Crystal record: Ni2AuAgPb4 (P2/m)

This crystal was modelled from Ni2AuAgSn4 (P2/m; itself made from NiAuSn2 by substitution) by replacing Sn by Pb.

We optimised the atoms and lattice with plane-wave r2SCAN in our DFT code, keeping the symmetry. For comparison we relaxed it with the hybrid HSE06 (our DFT code) and PBEsol (our DFT code).

Computing times, on virtual CPUs of a shared AMD EPYC server
Method | k-points | One run
r2SCAN (our DFT code) | 7×9×5 | 2.2 min on 1 CPU
PBEsol (our DFT code) | 7×9×5 | 97 s on 1 CPU
r2SCAN+rVV10 (our DFT code) | 7×9×5 | 91 s on 1 CPU
HSE06 (our DFT code) | 6×7×4 | 45 s on 6 CPUs
One run is the wall time to compute the 8-atom cell from scratch, at fixed geometry with those k-points, plus any analysis of its bands, orbitals and charges, which differs between methods.

r2SCAN: This metal's shear constants change too much with the k-mesh or smearing to give. The properties listed below are for a state with no moment on Ni. HSE06 tends to make a metal's bands too wide and its moments too large, so a GGA is often nearer to measurement. The density of states is a broadened average over interpolated bands, and can be 20% or more from the value at the Fermi level itself.

data_Ni2AuAgPb4
_symmetry_space_group_name_H-M 'P2/m'
_symmetry_Int_Tables_number 10
_cell_length_a 5.417
_cell_length_b 4.32
_cell_length_c 7.438
_cell_angle_alpha 90
_cell_angle_beta 90.19
_cell_angle_gamma 90
loop_
_atom_site_label
_atom_site_fract_x
_atom_site_fract_y
_atom_site_fract_z
Ni1 0 0 0
Ni2 0 0.5 0.5
Ag1 0.5 0 0
Pb1 0.787 0.5 0.1655
Pb2 0.2116 0 0.3343
Au1 0.5 0.5 0.5

At 0 K, PBEsol finds no imaginary vibration at the zone centre. In r2SCAN it is unstable against its elements.

Property | r2SCAN | HSE06 | PBEsol
Formation energy (eV/atom) | 0.058 | 0.048 | 0.065
Volume per atom (Å³) | 21.75 | 21.64 | 21.23
Bulk modulus (GPa) | 76 | 73 | 81
Density of states at E_F (states/eV per atom) | 0.57 | 0.40 | 0.58

It has no band gap in r2SCAN, and the states at the Fermi level are mainly Pb p and Ni d. It has none in HSE06 either. With 10×12×7 k-points in place of 7×9×5, r2SCAN gives a density of states at E_F of 0.62 states/eV per atom. BEEF-vdW in the program VASP disagrees on the volume per atom, giving 23.75 Å³. Local-orbital WC in the program SIESTA disagrees on the formation energy, giving 0.208 eV/atom.